Orthorhombic Zr3Pd4SbPAs2 from first principles

This crystal was built from Zr3Ni4Sb2As2 (I-42m) by replacing Ni by Pd, then replacing 50% of the Sb by P in an ordered pattern.

VASP relaxed the cell in HSE06, with PBE PAW potentials (P, As, Zr_sv, Pd, Sb_GW), a 450 eV cutoff, Gaussian smearing of 0.02 eV, 25% exact exchange screened at 0.2 1/Å, and energies, forces and stresses corrected to twice the k-points along each axis by r2SCAN's change. That geometry also served for rMGGAC (VASP). A copy was also relaxed with r2SCAN (VASP).

Computing times, on virtual CPUs of a shared Intel Xeon server
Method | k-points | One run
HSE06 (VASP) | 3×3×3 | 19 min on 16 CPUs
r2SCAN (VASP) | 6×6×6 | 2.6 min on 8 CPUs
rMGGAC (VASP) | 6×6×6 | 4.6 min on 12 CPUs
rSCAN (VASP) | 6×6×6 | 7.2 min on 4 CPUs
HSE12 (VASP) | 3×3×3 | 14 min on 16 CPUs
One run is the wall time to compute the 11-atom cell from scratch, at fixed geometry with those k-points, plus any analysis of its bands, orbitals and charges, which differs between methods. Semilocal runs correct the energies, forces and stresses of HSE06 (VASP) for a coarse k-mesh, and a single run's time leaves them out.

Spin-orbit coupling is left out of the properties listed below, though the crystal holds Sb. The formation energy's elemental references include orthorhombic P. rMGGAC is the meta-GGA MGGAC with a revised correlation, which also depends on the kinetic energy density. The HSE06 k-mesh is coarse, which can put its gap about 0.05 eV off. A review of the runs doubts the band gap from rSCAN (VASP) and rMGGAC (VASP), as the result may owe much to the strain of another method's geometry.

The crystal is orthorhombic (Fmm2). Its primitive cell in POSCAR format:
Zr3Pd4SbPAs2
1.0
-3.1143 3.1143 5.9373
3.1143 -3.1143 5.9373
3.0326 3.0326 -5.9373
Pd As Zr P Sb
4 2 3 1 1
Direct
0.886 0.3673 0
0.6146 0.6146 0.4798
0.3673 0.886 0
0.1348 0.1348 0.5202
0.9992 0.4992 0.5
0.4992 0.9992 0.5
0.0015 0.0015 0
0.2537 0.7537 0.5
0.7537 0.2537 0.5
0.2488 0.2488 0
0.7411 0.7411 0

Property | Method and value
Band gap (eV) | HSE06 gives 0.56, r2SCAN gives 0.46, rMGGAC gives 0.35
Formation energy (eV/atom) | HSE06 gives −0.910, r2SCAN gives −0.806
Volume per atom (Å³) | HSE06 gives 20.39, r2SCAN gives 20.66
Harmonic-mean electron mass (m_e) | HSE06 gives 0.328, r2SCAN gives 0.353

In HSE06 the gap is indirect. The machine-learned potential SevenNet-0 has no result, as it relaxes the crystal to another structure.

Its HSE06 energy of mixing from Zr3Pd4Sb2As2 and Zr3Pd4P2As2 in the I-42m structure is +10 meV/atom.